Relaxed structures: HfTiVN3

Biaxial strain was applied to HfTiVN3 in the (10-10) plane. Positive strain is tensile. The atoms and the rest of the lattice relaxed, so that the only stress is the imposed one.

HfTiVN3 (P3m1), relaxed in AM05 (SIESTA):
{"group": "P3m1", "cell": {"a": 3.043, "c": 7.319}, "sites": [["Hf", "1b", "1/3", "2/3", 0.3381], ["N", "1a", 0, 0, 0.5164], ["N", "1b", "1/3", "2/3", 0.829], ["N", "1c", "2/3", "1/3", 0.1558], ["Ti", "1a", 0, 0, 0.9854], ["V", "1c", "2/3", "1/3", 0.6753]]}

HfTiVN3 (P3m1), -1.6% biaxial strain in the (10-10) plane, relaxed in r2SCAN (VASP):
{"group": "Cm", "cell": {"a": 5.377, "b": 3.017, "c": 7.218, "beta": 90.28}, "sites": [["Hf", "2a", 0.3329, 0, 0.6609], ["N", "2a", 0.0009, 0, 0.4871], ["N", "2a", 0.1656, 0.5, 0.8416], ["N", "2a", 0.3333, 0, 0.1698], ["Ti", "2a", 0.001, 0, 0.0169], ["V", "2a", 0.1663, 0.5, 0.3237]]}

HfTiVN3 (P3m1), -1.6% biaxial strain in the (10-10) plane, relaxed in PBEsol (VASP):
{"group": "Cm", "cell": {"a": 5.329, "b": 2.99, "c": 7.184, "beta": 90.37}, "sites": [["Hf", "2a", 0.3329, 0, 0.6616], ["N", "2a", 0.0007, 0, 0.4835], ["N", "2a", 0.1657, 0.5, 0.8441], ["N", "2a", 0.3334, 0, 0.1712], ["Ti", "2a", 0.0006, 0, 0.0152], ["V", "2a", 0.1666, 0.5, 0.3244]]}

HfTiVN3 (P3m1), -1.6% biaxial strain in the (10-10) plane, relaxed in AM05 (SIESTA):
{"group": "Cm", "cell": {"a": 5.337, "b": 2.994, "c": 7.202, "beta": 90.39}, "sites": [["Hf", "2a", 0.333, 0, 0.6618], ["N", "2a", 0.0007, 0, 0.483], ["N", "2a", 0.1657, 0.5, 0.8446], ["N", "2a", 0.3334, 0, 0.1712], ["Ti", "2a", 0.0006, 0, 0.015], ["V", "2a", 0.1666, 0.5, 0.3243]]}

HfTiVN3 (P3m1), -0.8% biaxial strain in the (10-10) plane, relaxed in r2SCAN (VASP):
{"group": "Cm", "cell": {"a": 5.343, "b": 3.042, "c": 7.277, "beta": 90.13}, "sites": [["Hf", "2a", 0.3332, 0, 0.6611], ["N", "2a", 0.0005, 0, 0.4874], ["N", "2a", 0.1662, 0.5, 0.8414], ["N", "2a", 0.3333, 0, 0.1697], ["Ti", "2a", 0.0004, 0, 0.0165], ["V", "2a", 0.1665, 0.5, 0.3239]]}

HfTiVN3 (P3m1), -0.8% biaxial strain in the (10-10) plane, relaxed in PBEsol (VASP):
{"group": "Cm", "cell": {"a": 5.295, "b": 3.014, "c": 7.243, "beta": 90.18}, "sites": [["Hf", "2a", 0.3332, 0, 0.6617], ["N", "2a", 0.0004, 0, 0.4838], ["N", "2a", 0.1662, 0.5, 0.8439], ["N", "2a", 0.3334, 0, 0.1711], ["Ti", "2a", 0.0003, 0, 0.0149], ["V", "2a", 0.1667, 0.5, 0.3245]]}

HfTiVN3 (P3m1), -0.8% biaxial strain in the (10-10) plane, relaxed in AM05 (SIESTA):
{"group": "Cm", "cell": {"a": 5.303, "b": 3.018, "c": 7.26, "beta": 90.19}, "sites": [["Hf", "2a", 0.3332, 0, 0.6619], ["N", "2a", 0.0004, 0, 0.4833], ["N", "2a", 0.1662, 0.5, 0.8444], ["N", "2a", 0.3334, 0, 0.1711], ["Ti", "2a", 0.0002, 0, 0.0148], ["V", "2a", 0.1667, 0.5, 0.3245]]}

HfTiVN3 (P3m1), +0.8% biaxial strain in the (10-10) plane, relaxed in r2SCAN (VASP):
{"group": "Cm", "cell": {"a": 5.282, "b": 3.091, "c": 7.394, "beta": 90.12}, "sites": [["Hf", "2a", 0.1663, 0.5, 0.6613], ["N", "2a", 0.0003, 0, 0.4883], ["N", "2a", 0.1667, 0.5, 0.1695], ["N", "2a", 0.3328, 0, 0.8409], ["Ti", "2a", 0.0005, 0, 0.016], ["V", "2a", 0.3334, 0, 0.3241]]}

HfTiVN3 (P3m1), +0.8% biaxial strain in the (10-10) plane, relaxed in PBEsol (VASP):
{"group": "Cm", "cell": {"a": 5.233, "b": 3.063, "c": 7.36, "beta": 90.17}, "sites": [["Hf", "2a", 0.1664, 0.5, 0.6619], ["N", "2a", 0.0003, 0, 0.4844], ["N", "2a", 0.1667, 0.5, 0.171], ["N", "2a", 0.3329, 0, 0.8435], ["Ti", "2a", 0.0003, 0, 0.0145], ["V", "2a", 0.3334, 0, 0.3247]]}

HfTiVN3 (P3m1), +0.8% biaxial strain in the (10-10) plane, relaxed in AM05 (SIESTA):
{"group": "Cm", "cell": {"a": 5.24, "b": 3.067, "c": 7.377, "beta": 90.16}, "sites": [["Hf", "2a", 0.3336, 0, 0.338], ["N", "2a", 0.1671, 0.5, 0.1559], ["N", "2a", 0.3333, 0, 0.829], ["N", "2a", 0.4997, 0.5, 0.5161], ["Ti", "2a", 0.4997, 0.5, 0.9856], ["V", "2a", 0.1666, 0.5, 0.6753]]}

HfTiVN3 (P3m1), +1.6% biaxial strain in the (10-10) plane, relaxed in r2SCAN (VASP):
{"group": "Cm", "cell": {"a": 5.255, "b": 3.115, "c": 7.453, "beta": 90.2}, "sites": [["Hf", "2a", 0.1661, 0.5, 0.6613], ["N", "2a", 0.0007, 0, 0.4888], ["N", "2a", 0.1667, 0.5, 0.1694], ["N", "2a", 0.3323, 0, 0.8405], ["Ti", "2a", 0.0009, 0, 0.0159], ["V", "2a", 0.3333, 0, 0.324]]}

HfTiVN3 (P3m1), +1.6% biaxial strain in the (10-10) plane, relaxed in PBEsol (VASP):
{"group": "Cm", "cell": {"a": 5.203, "b": 3.087, "c": 7.418, "beta": 90.32}, "sites": [["Hf", "2a", 0.1662, 0.5, 0.662], ["N", "2a", 0.0006, 0, 0.4847], ["N", "2a", 0.1668, 0.5, 0.171], ["N", "2a", 0.3324, 0, 0.8433], ["Ti", "2a", 0.0005, 0, 0.0143], ["V", "2a", 0.3335, 0, 0.3248]]}

HfTiVN3 (P3m1), +1.6% biaxial strain in the (10-10) plane, relaxed in PBE (Quantum ESPRESSO):
{"group": "Cm", "cell": {"a": 5.269, "b": 3.126, "c": 7.482, "beta": 90.24}, "sites": [["Hf", "2a", 0.1662, 0.5, 0.6619], ["N", "2a", 0.0007, 0, 0.4858], ["N", "2a", 0.1667, 0.5, 0.1705], ["N", "2a", 0.3323, 0, 0.8427], ["Ti", "2a", 0.0007, 0, 0.0153], ["V", "2a", 0.3333, 0, 0.3238]]}

HfTiVN3 (P3m1), +1.6% biaxial strain in the (10-10) plane, relaxed in AM05 (SIESTA):
{"group": "Cm", "cell": {"a": 5.21, "b": 3.092, "c": 7.436, "beta": 90.32}, "sites": [["Hf", "2a", 0.1661, 0.5, 0.6621], ["N", "2a", 0.0006, 0, 0.4842], ["N", "2a", 0.1668, 0.5, 0.1709], ["N", "2a", 0.3325, 0, 0.8439], ["Ti", "2a", 0.0004, 0, 0.0141], ["V", "2a", 0.3335, 0, 0.3249]]}

HfTiVN3 (P3m1), +1.6% biaxial strain in the (10-10) plane, other dimensions held, relaxed in r2SCAN (VASP):
{"group": "Cm", "cell": {"a": 5.311, "b": 3.115, "c": 7.453, "beta": 90.0}, "sites": [["Hf", "2a", 0.3336, 0, 0.6612], ["N", "2a", 0.1674, 0.5, 0.8398], ["N", "2a", 0.3334, 0, 0.1693], ["N", "2a", 0.4994, 0.5, 0.4895], ["Ti", "2a", 0.4994, 0.5, 0.0167], ["V", "2a", 0.1668, 0.5, 0.3235]]}

HfTiVN3 (P3m1), +1.6% biaxial strain in the (10-10) plane, other dimensions held, relaxed in PBEsol (VASP):
{"group": "Cm", "cell": {"a": 5.263, "b": 3.087, "c": 7.418, "beta": 90.0}, "sites": [["Hf", "2a", 0.1664, 0.5, 0.3382], ["N", "2a", 0.0006, 0, 0.5146], ["N", "2a", 0.1667, 0.5, 0.8291], ["N", "2a", 0.3326, 0, 0.1573], ["Ti", "2a", 0.0003, 0, 0.9852], ["V", "2a", 0.3334, 0, 0.6755]]}

HfTiVN3 (P3m1), +1.6% biaxial strain in the (10-10) plane, other dimensions held, relaxed in AM05 (SIESTA):
{"group": "Cm", "cell": {"a": 5.27, "b": 3.092, "c": 7.436, "beta": 90.0}, "sites": [["Hf", "2a", 0.1664, 0.5, 0.3381], ["N", "2a", 0.0006, 0, 0.5152], ["N", "2a", 0.1667, 0.5, 0.8291], ["N", "2a", 0.3326, 0, 0.1567], ["Ti", "2a", 0.0003, 0, 0.9855], ["V", "2a", 0.3334, 0, 0.6754]]}
